Relaxed structures: Mg3B5C

In Mg3B5C, every Mg atom was replaced by Al or In. Each began in the structure of Mg3B5C, and the atoms and the lattice relaxed within its symmetry.

Al3B5C (Amm2), held on the lattice of Mg3B5C, relaxed in PBE (Quantum ESPRESSO):
{"group": "Amm2", "cell": {"a": 3.519, "b": 3.007, "c": 15.69}, "sites": [["Al", "2a", 0, 0, 0.3338], ["Al", "2a", 0, 0, 0.6701], ["Al", "2a", 0, 0, 0.9941], ["B", "2b", 0.5, 0, 0.1075], ["B", "2b", 0.5, 0, 0.2201], ["B", "2b", 0.5, 0, 0.4493], ["B", "2b", 0.5, 0, 0.778], ["B", "2b", 0.5, 0, 0.8921], ["C", "2b", 0.5, 0, 0.555]]}
